Tetragonal CaDyCo3As4 from first principles

The starting structure is that of Ca2Pd3Sb4 (I4/mmm), with the Ca on one of its sites replaced by Dy, Pd replaced by Co, and Sb replaced by As.

VASP relaxed the atoms and the lattice in PBE, with PBE PAW potentials (Ca_pv, Co, As, Dy_3), a 520 eV cutoff, Gaussian smearing of 0.1 eV and 7×7×7 k-points along the computed cell's own vectors. The spins are collinear and spin–orbit coupling is left out, so no moment has an orbital part. An atom's moment is the part within a sphere round it, so the atoms' moments needn't add up to the cell's. In a test, such moments on V to Ni lay typically 0.2 to 0.4 μB from measured ordered moments. In a test, a search of spin orders like the one below ended with antiparallel spins for three in four known antiferromagnets, and with parallel ones for seven in eight ferromagnets.

Computing times, on virtual CPUs of a shared server
Method | k-points | Work | Runs | Total CPU time
PBE (VASP) | 7×7×7 | 1 cell of 18 atoms, relaxed | 3 | 5.9 h
A total includes any relaxation, mostly from another method's geometry, and further runs for band edges, spin states, other properties or references, whose cells and meshes can differ.

The 4f electrons of Dy are frozen in the core, as in Dy³⁺, so no computed moment includes theirs. By Hund's rules the free ion has 10 μB, from spin and orbit together, and a crystal's field can lower that. The PBE formation energy is against the pure elements, each relaxed by the same method, and has no fitted corrections. In a test on known compounds, such values lay typically 0.05 eV per atom from measured enthalpies, and over 0.18 in one case of ten. It doesn't show whether the crystal is stable against other compounds.

Net spin moment of the 18-atom cell, without the 4f electrons of Dy: PBE gives 1.33 μB
Formation energy: PBE gives −0.656 eV/atom
Volume: PBE gives 17.00 Å³ per atom

In PBE the state given has parallel spins, and no gap or one of under 0.1 eV. Its spins started with sizes of 2.5 μB on Co. The crystal was first relaxed from a start with parallel spins, and one other pattern of signs was then tried at that geometry. The first state is the one given. The other had no atom with a moment of 0.1 μB or more, with a net moment of 0.00 μB for this cell, and lay 9 meV per atom of Co above it. So small a difference leaves the true order open. The relaxation kept the symmetry of the atoms and their starting spins. Any distortions of under 0.02 Å were then averaged out.

The crystal is tetragonal, I4/mmm (No. 139), with a = 3.992 Å, c = 38.407 Å. These and the sites are of the conventional cell, and the computed one has 18 atoms.

Element | Site | Position | Spin moment in PBE, without the 4f electrons of Dy (μB)
Ca | 4e | 0, 0, 0.1859 | 0.00
Co | 4e | 0, 0, 0.3456 | 0.00
Co | 4d | 0, 1/2, 1/4 | 0.06
Co | 4c | 0, 1/2, 0 | 0.60
As | 8g | 0, 1/2, 0.1220 | 0.00
As | 4e | 0, 0, 0.2844 | 0.00
As | 4e | 0, 0, 0.4633 | 0.01
Dy | 4e | 0, 0, 0.0597 | 0.00